Relaxed structures: Li3P

The amount of Ge in strained Li3P was varied, by putting it in place of one P atom in cells of 72, 32 and 16 atoms. In each cell the atoms and the lattice normal to the strained plane relaxed.

Li3P (P63/mmc), under +2% of biaxial strain in the (0001) plane, relaxed in r2SCAN+D3(BJ)-ATM:
{"group": "P6_3/mmc", "cell": {"a": 4.314, "c": 7.476}, "sites": [["Li", "2b", 0, 0, 0.25], ["Li", "4f", "1/3", "2/3", 0.5831], ["P", "2c", "1/3", "2/3", 0.25]]}

Ge substituting for P in Li3P (P63/mmc), under +2% of biaxial strain in the (0001) plane, 5.56% Ge, spin-polarized, relaxed in PBEsol:
{"group": "R3m", "cell": {"a": 12.942, "c": 22.596}, "sites": [["Ge", "3a", 0, 0, 0.9721], ["Li", "3a", 0, 0, 0.0857], ["Li", "3a", 0, 0, 0.1955], ["Li", "3a", 0, 0, 0.4171], ["Li", "3a", 0, 0, 0.5278], ["Li", "3a", 0, 0, 0.7485], ["Li", "3a", 0, 0, 0.8587], ["Li", "9b", 0.1054, 0.5527, 0.6387], ["Li", "9b", 0.1108, 0.2216, 0.8073], ["Li", "9b", 0.1109, 0.2217, 0.3056], ["Li", "9b", 0.1109, 0.2218, 0.639], ["Li", "9b", 0.1109, 0.2219, 0.1366], ["Li", "9b", 0.1111, 0.2222, 0.4727], ["Li", "9b", 0.2211, 0.1105, 0.362], ["Li", "9b", 0.2211, 0.1106, 0.2502], ["Li", "9b", 0.2214, 0.4429, 0.5818], ["Li", "9b", 0.2217, 0.4434, 0.6958], ["Li", "9b", 0.2218, 0.1109, 0.5828], ["Li", "9b", 0.222, 0.444, 0.3608], ["Li", "18c", 0.0006, 0.3318, 0.1945], ["Li", "18c", 0.0026, 0.3347, 0.4166], ["P", "3a", 0, 0, 0.3062], ["P", "3a", 0, 0, 0.6382], ["P", "9b", 0.2217, 0.4434, 0.8068], ["P", "9b", 0.2217, 0.4435, 0.4709], ["P", "9b", 0.2221, 0.1111, 0.4723], ["P", "18c", 0.0016, 0.3339, 0.3056]]}

Ge substituting for P in Li3P (P63/mmc), under +2% of biaxial strain in the (0001) plane, 5.56% Ge, spin-polarized, relaxed in r2SCAN+D3(BJ)-ATM:
{"group": "R3m", "cell": {"a": 12.942, "c": 22.533}, "sites": [["Ge", "3a", 0, 0, 0.9721], ["Li", "3a", 0, 0, 0.0859], ["Li", "3a", 0, 0, 0.1955], ["Li", "3a", 0, 0, 0.4172], ["Li", "3a", 0, 0, 0.5277], ["Li", "3a", 0, 0, 0.7486], ["Li", "3a", 0, 0, 0.8584], ["Li", "9b", 0.1052, 0.5526, 0.6387], ["Li", "9b", 0.1108, 0.2216, 0.807], ["Li", "9b", 0.1108, 0.2217, 0.6389], ["Li", "9b", 0.1109, 0.2218, 0.3057], ["Li", "9b", 0.1109, 0.2219, 0.1369], ["Li", "9b", 0.1111, 0.2222, 0.4728], ["Li", "9b", 0.2208, 0.1104, 0.3619], ["Li", "9b", 0.221, 0.1105, 0.2503], ["Li", "9b", 0.2212, 0.4425, 0.5819], ["Li", "9b", 0.2214, 0.4428, 0.6958], ["Li", "9b", 0.2218, 0.1109, 0.5829], ["Li", "9b", 0.2221, 0.4442, 0.3606], ["Li", "18c", 0.0005, 0.3316, 0.1944], ["Li", "18c", 0.0025, 0.3344, 0.4167], ["P", "3a", 0, 0, 0.3062], ["P", "3a", 0, 0, 0.6382], ["P", "9b", 0.2217, 0.4434, 0.4709], ["P", "9b", 0.2217, 0.4434, 0.8068], ["P", "9b", 0.2222, 0.1111, 0.4723], ["P", "18c", 0.0014, 0.3339, 0.3056]]}

Ge substituting for P in Li3P (P63/mmc), under +2% of biaxial strain in the (0001) plane, 12.5% Ge, spin-polarized, relaxed in PBEsol:
{"group": "P-6m2", "cell": {"a": 8.628, "c": 7.575}, "sites": [["Ge", "1e", "2/3", "1/3", 0], ["Li", "1c", "1/3", "2/3", 0], ["Li", "1d", "1/3", "2/3", 0.5], ["Li", "2g", 0, 0, 0.1699], ["Li", "2i", "2/3", "1/3", 0.3378], ["Li", "3j", 0.3253, 0.1626, 0], ["Li", "3k", 0.334, 0.167, 0.5], ["Li", "6n", 0.0026, 0.5013, 0.1705], ["Li", "6n", 0.1673, 0.3345, 0.3335], ["P", "1b", 0, 0, 0.5], ["P", "3j", 0.1672, 0.3344, 0], ["P", "3k", 0.0028, 0.5014, 0.5]]}

Ge substituting for P in Li3P (P63/mmc), under +2% of biaxial strain in the (0001) plane, 12.5% Ge, spin-polarized, relaxed in r2SCAN+D3(BJ)-ATM:
{"group": "P-6m2", "cell": {"a": 8.628, "c": 7.555}, "sites": [["Ge", "1e", "2/3", "1/3", 0], ["Li", "1c", "1/3", "2/3", 0], ["Li", "1d", "1/3", "2/3", 0.5], ["Li", "2g", 0, 0, 0.1695], ["Li", "2i", "2/3", "1/3", 0.3379], ["Li", "3j", 0.3255, 0.1628, 0], ["Li", "3k", 0.334, 0.167, 0.5], ["Li", "6n", 0.002, 0.501, 0.1701], ["Li", "6n", 0.1673, 0.3347, 0.3339], ["P", "1b", 0, 0, 0.5], ["P", "3j", 0.1671, 0.3342, 0], ["P", "3k", 0.0029, 0.5015, 0.5]]}

Ge substituting for P in Li3P (P63/mmc), under +2% of biaxial strain in the (0001) plane, 25% Ge, relaxed in PBEsol:
16
Lattice="4.314 0 0 -2.157 3.736 0 0 0 15.3425" pbc="T T T"
Li 2.157 1.245 0.496
Li 0 0 1.918
Ge 0 2.491 1.918
Li 2.157 1.245 3.34
Li 0 2.491 4.6
Li 0 0 5.774
P 2.157 1.245 5.833
Li 0 2.491 7.099
Li 2.157 1.245 8.334
Li 0 0 9.589
P 0 2.491 9.589
Li 2.157 1.245 10.844
Li 0 2.491 12.079
P 2.157 1.245 13.345
Li 0 0 13.404
Li 0 2.491 14.578

Ge substituting for P in Li3P (P63/mmc), under +2% of biaxial strain in the (0001) plane, 25% Ge, relaxed in r2SCAN+D3(BJ)-ATM:
16
Lattice="4.314 0 0 -2.157 3.736 0 0 0 15.3015" pbc="T T T"
Li 2.157 1.245 0.499
Li 0 0 1.913
Ge 0 2.491 1.913
Li 2.157 1.245 3.327
Li 0 2.491 4.589
Li 0 0 5.771
P 2.157 1.245 5.819
Li 0 2.491 7.077
Li 2.157 1.245 8.314
Li 0 0 9.563
P 0 2.491 9.563
Li 2.157 1.245 10.813
Li 0 2.491 12.05
P 2.157 1.245 13.308
Li 0 0 13.356
Li 0 2.491 14.538
